Magnetic moments of ErNi10Si2 (P4/nmm)

The starting structure is Materials Project mp-21548.

Method
VASP relaxed the atoms and the lattice in PBE, with PBE PAW potentials (Si, Ni_pv, Er_3), a 520 eV cutoff, Gaussian smearing of 0.1 eV and 3×3×6 k-points along the computed cell's own vectors. The spins are collinear and spin–orbit coupling is left out, so no moment has an orbital part. An atom's moment is the part within a sphere round it, so the atoms' moments needn't add up to the cell's.

Computing times, on virtual CPUs of a shared Intel Xeon server
Method | k-points | Work | Runs | Total CPU time
PBE (VASP) | 3×3×6 | 1 cell of 26 atoms, relaxed | 2 | 94 min
A total includes any relaxation, mostly from another method's geometry, and further runs for band edges, spin states, other properties or references, whose cells and meshes can differ.

The 4f electrons of Er are frozen in the core, as in Er³⁺, so no computed moment includes theirs. By Hund's rules the free ion has 9 μB, from spin and orbit together, and a crystal's field can lower that. The PBE formation energy is against the pure elements, each relaxed by the same method, and has no fitted corrections. In a test on known compounds, such values lay typically 0.05 eV per atom from measured enthalpies, and over 0.18 in one case of ten. It doesn't show whether the crystal is stable against other compounds.

Results
Net spin moment of the 26-atom cell, without the 4f electrons of Er: PBE gives 0.00 μB
Formation energy: PBE gives −0.446 eV/atom
Volume: PBE gives 11.88 Å³ per atom

In PBE the state given has no atom with a moment of 0.1 μB or more, and no gap or one of under 0.1 eV. Its spins started with sizes of 1.5 μB on Ni. The crystal was relaxed from a start with parallel spins. No antiparallel start was tried, and one might keep its moments. The relaxation kept the symmetry of the atoms and their starting spins. Any distortions of under 0.02 Å were then averaged out.

Structure
The crystal is tetragonal (P4/nmm). Its 26-atom cell in POSCAR format:
ErNi10Si2
1.0
8.1422 0 0
0 8.1422 0
0 0 4.6586
Si Ni Er
4 20 2
Direct
0.75 0.75 0.5
0.25 0.25 0.5
0.75 0.25 0.5
0.25 0.75 0.5
0.25 0.25 0
0.25 0.75 0
0.5 0.2224 0.2709
0.75 0.75 0
0.75 0.25 0
0.5 0.7776 0.2709
0.3526 0.5 0.2391
0 0.1474 0.2391
0 0.8526 0.2391
0.6474 0.5 0.2391
0.1474 0 0.7609
0.8526 0 0.7609
0.5 0.3526 0.7609
0.5 0.6474 0.7609
0.7776 0.5 0.7291
0 0.7224 0.7291
0 0.2776 0.7291
0.2224 0.5 0.7291
0.7224 0 0.2709
0.2776 0 0.2709
0.5 0 0.7791
0 0.5 0.2209

Spin moments in μB, without the 4f electrons of Er, in the same order of atoms:
PBE: 0.00 0.00 0.00 0.00 0.00 0.00 0.00 0.00 0.00 0.00 0.00 0.00 0.00 0.00 0.00 0.00 0.00 0.00 0.00 0.00 0.00 0.00 0.00 0.00 0.00 0.00

Experiment
The measured lattice constant a is 8.1677 Å (Kockelmann et al., 2002), while PBE gives 8.142 Å. The measured lattice constant c is 4.6557 Å (Kockelmann et al., 2002), while PBE gives 4.659 Å.